Crystal record: TiZrPTe2 (R3m)

The starting structure is that of Ti2Te2P (R-3m), with 1/2 of the Ti replaced by Zr in one ordered arrangement.

Method
We optimised the atoms and lattice with plane-wave PBE+D3(BJ) in VASP, keeping the symmetry.

Computing times, on virtual CPUs of a shared server
Method | k-points | One run
PBE+D3(BJ) (VASP) | 11×11×11 | 2.3 min on 1 CPU
One run is the wall time to compute the 5-atom cell from scratch, at fixed geometry with those k-points, plus any analysis of its bands, orbitals and charges, which differs between methods.

The density of states is a broadened average over interpolated bands, and can be 20% or more from the value at the Fermi level itself. The formation energy's elemental references include orthorhombic P.

Properties
Property | PBE+D3(BJ)
Formation energy (eV/atom) | −1.051
Volume per atom (Å³) | 22.14
Density of states at E_F (states/eV per atom) | 0.44

It has no band gap in PBE+D3(BJ), and the states at the Fermi level are mainly Ti d, Te p and Zr d.

Stability
At 0 K, local-orbital LDA in the program CP2K finds no imaginary vibration at the zone centre.

Structure
The crystal is trigonal (R3m). Its primitive cell in extended XYZ format, in Å:
5
Lattice="-3.6911 0 0 1.8455 -3.1966 0 1.8455 1.0655 9.3838" pbc="T T T"
P 0 -2.131 9.264
Ti 1.846 -1.066 8.006
Zr -1.846 -1.066 1.356
Te 0 -2.131 3.295
Te 0 0 6.229